Computed properties of WRe2SnTe8 (Pm)

The starting structure is that of WTe2 (Pmn2_1), with 1/2 of the W replaced by Re and 1/4 of the W replaced by Sn in one ordered arrangement.

VASP relaxed the cell in PBE+D3(BJ), with PBE PAW potentials (Sn_d, Te, W_sv, Re), a 450 eV cutoff, Gaussian smearing of 0.1 eV.

Computing times, on virtual CPUs of a shared server
Method | k-points | One run
PBE+D3(BJ) (VASP) | 5×8×2 | not given
r2SCAN (GPAW) | 5×8×2 | 8.4 min on 8 CPUs
One run is the wall time to compute the 12-atom cell from scratch, at fixed geometry with those k-points, plus any analysis of its bands, orbitals and charges, which differs between methods.

A machine-learned potential finds that this structure, once disturbed, distorts and gains at least 47 meV per atom. The density of states is a broadened average over interpolated bands, and can be 20% or more from the value at the Fermi level itself.

The crystal is monoclinic (Pm). Its primitive cell in fractional coordinates:
a, b, c = 6.265, 3.486, 13.965 Å; α, β, γ = 90°, 93.17°, 90°
Sn 0.0332 0 0.0166
Te 0.7407 0.5 0.8808
Te 0.1927 0 0.4066
Te 0.6902 0.5 0.3627
Te 0.3241 0 0.8443
Te 0.8649 0 0.6531
Te 0.2114 0.5 0.1849
Te 0.6365 0 0.1144
Te 0.361 0.5 0.6103
W 0.3919 0.5 0.0005
Re 0.9628 0.5 0.5143
Re 0.5905 0 0.5022

In PBE+D3(BJ) it is unstable against its elements.

Formation energy (eV/atom): PBE+D3(BJ) gives 0.078
Volume per atom (Å³): PBE+D3(BJ) gives 25.38
Density of states within 0.4 eV of E_F (states/eV per atom): PBE+D3(BJ) gives 0.63

It has no band gap in PBE+D3(BJ), and the states at the Fermi level are mainly Re d and Te p.